Cubic C4H12Br4FeAs from first principles

C4H12Br4FeAs was modelled from C4H12Br4FeP (F-43m) by replacing P by As.

HSE06+D3: hybrid DFT (VASP), gave the structure
r2SCAN+D3(BJ): meta-GGA DFT (our DFT code), relaxed for itself

Computing times, on virtual CPUs of a shared AMD EPYC server
Method | k-points | One run
HSE06+D3 (VASP) | 2×2×2 | not given
r2SCAN+D3(BJ) (our DFT code) | 4×4×4 | 82 s on 1 CPU
r2SCAN (VASP) | 4×4×4 | not given
DD-RSH-CAM (VASP) | 2×2×2 | not given
One run is the wall time to compute the 22-atom cell from scratch, at fixed geometry with those k-points, plus any analysis of its bands, orbitals and charges, which differs between methods. One run of DD-RSH-CAM (VASP) leaves out the run for its permittivity. Semilocal runs correct the energies, forces and stresses of HSE06+D3 (VASP) for a coarse k-mesh, and a single run's time leaves them out.

The formation energy's elemental references include the Br2 molecule and diamond-cubic C. HSE06+D3 (VASP): In tests on layered crystals, this functional mostly had a layer's own lattice within 1%, but put the layers 2 to 3% too far apart. The HSE06+D3 k-mesh is coarse, which can put its gap about 0.05 eV off. The spins were started parallel, and another order may lie lower.

data_C4H12Br4FeAs
_symmetry_space_group_name_H-M 'F-43m'
_symmetry_Int_Tables_number 216
_cell_length_a 11.167
_cell_length_b 11.167
_cell_length_c 11.167
_cell_angle_alpha 90
_cell_angle_beta 90
_cell_angle_gamma 90
loop_
_atom_site_label
_atom_site_fract_x
_atom_site_fract_y
_atom_site_fract_z
H1 0.0959 0.0959 0.2908
C1 0.1513 0.1513 0.3487
As1 0.25 0.25 0.25
Fe1 0.25 0.25 0.75
Br1 0.1288 0.1288 0.8712

Property | HSE06+D3 | r2SCAN+D3(BJ)
Band gap (eV) | 3.23 | 1.87
Formation energy (eV/atom) | n/a | −0.407
Spin moment per atom (μB) | 0.23 | 0.23
Volume per atom (Å³) | 15.82 | 15.16

In HSE06+D3 the valence edge is mainly Br p; the conduction edge is mainly Fe d. The hybrid DD-RSH-CAM in the program VASP disagrees on the band gap, giving 5.95 eV. Local-orbital LDA in the program SIESTA disagrees on the band gap, giving 0.97 eV. PBEsol+DMFT in the program w2dynamics has no result, as it moved more charge than its fixed density allows.

At 0 K, rVV10 in our DFT code finds no imaginary vibration at the zone centre, though the machine-learned potential SevenNet-l3i5+D3(BJ) finds it unstable, with imaginary vibration at the zone centre (down to 161i cm⁻¹).